Relaxed structures: TiSi

One point defect at a time was put into TiSi: Si vacancy; Ti vacancy. The perfect cell has 32 atoms. Its lattice was held, and the atoms relaxed.

TiSi (Cmmm), relaxed in BEEF-vdW (VASP):
{"group": "Cmmm", "cell": {"a": 3.657, "b": 4.148, "c": 3.81}, "sites": [["Si", "2c", 0, 0.5, 0.5], ["Ti", "2a", 0, 0, 0]]}

TiSi (Cmmm), relaxed in r2SCAN+rVV10 (our DFT code):
{"group": "Cmmm", "cell": {"a": 3.651, "b": 4.118, "c": 3.799}, "sites": [["Si", "2d", 0, 0, 0.5], ["Ti", "2b", 0, 0.5, 0]]}

A neutral Si vacancy in TiSi (Cmmm), 32-atom cell, relaxed in BEEF-vdW (VASP):
{"group": "Fmmm", "cell": {"a": 8.296, "b": 14.629, "c": 15.241}, "sites": [["Si", "4a", 0, 0, 0], ["Si", "8c", 0, 0.25, 0.25], ["Si", "8h", 0, 0.2485, 0], ["Si", "8i", 0, 0, 0.2528], ["Si", "16k", 0.25, 0.1232, 0.25], ["Si", "16o", 0.2496, 0.1269, 0.5], ["Ti", "16j", 0.25, 0.25, 0.1272], ["Ti", "16m", 0, 0.1243, 0.1251], ["Ti", "16m", 0, 0.1263, 0.3787], ["Ti", "16n", 0.2498, 0, 0.379]]}

A neutral Si vacancy in TiSi (Cmmm), 32-atom cell, relaxed in r2SCAN+rVV10 (our DFT code):
{"group": "Fmmm", "cell": {"a": 8.237, "b": 14.603, "c": 15.198}, "sites": [["Si", "4b", 0, 0, 0.5], ["Si", "8c", 0, 0.25, 0.25], ["Si", "8h", 0, 0.2488, 0.5], ["Si", "8i", 0, 0, 0.2472], ["Si", "16k", 0.25, 0.1235, 0.25], ["Si", "16o", 0.2495, 0.1268, 0], ["Ti", "16j", 0.25, 0.25, 0.127], ["Ti", "16m", 0, 0.1244, 0.3749], ["Ti", "16m", 0, 0.1266, 0.1216], ["Ti", "16n", 0.2497, 0, 0.3789]]}

A neutral Ti vacancy in TiSi (Cmmm), 32-atom cell, relaxed in BEEF-vdW (VASP):
{"group": "Fmmm", "cell": {"a": 8.296, "b": 14.629, "c": 15.241}, "sites": [["Si", "16j", 0.25, 0.25, 0.1233], ["Si", "16m", 0, 0.1219, 0.1251], ["Si", "16m", 0, 0.1255, 0.3765], ["Si", "16n", 0.2438, 0, 0.1256], ["Ti", "4b", 0, 0, 0.5], ["Ti", "8c", 0, 0.25, 0.25], ["Ti", "8h", 0, 0.2459, 0.5], ["Ti", "8i", 0, 0, 0.2562], ["Ti", "16k", 0.25, 0.1252, 0.25], ["Ti", "16o", 0.2339, 0.1218, 0]]}

A neutral Ti vacancy in TiSi (Cmmm), 32-atom cell, relaxed in r2SCAN+rVV10 (our DFT code):
{"group": "Fmmm", "cell": {"a": 8.237, "b": 14.603, "c": 15.198}, "sites": [["Si", "16j", 0.25, 0.25, 0.1234], ["Si", "16m", 0, 0.1224, 0.1252], ["Si", "16m", 0, 0.1256, 0.3765], ["Si", "16n", 0.2448, 0, 0.1255], ["Ti", "4b", 0, 0, 0.5], ["Ti", "8c", 0, 0.25, 0.25], ["Ti", "8h", 0, 0.2461, 0.5], ["Ti", "8i", 0, 0, 0.2559], ["Ti", "16k", 0.25, 0.1251, 0.25], ["Ti", "16o", 0.2348, 0.1221, 0]]}
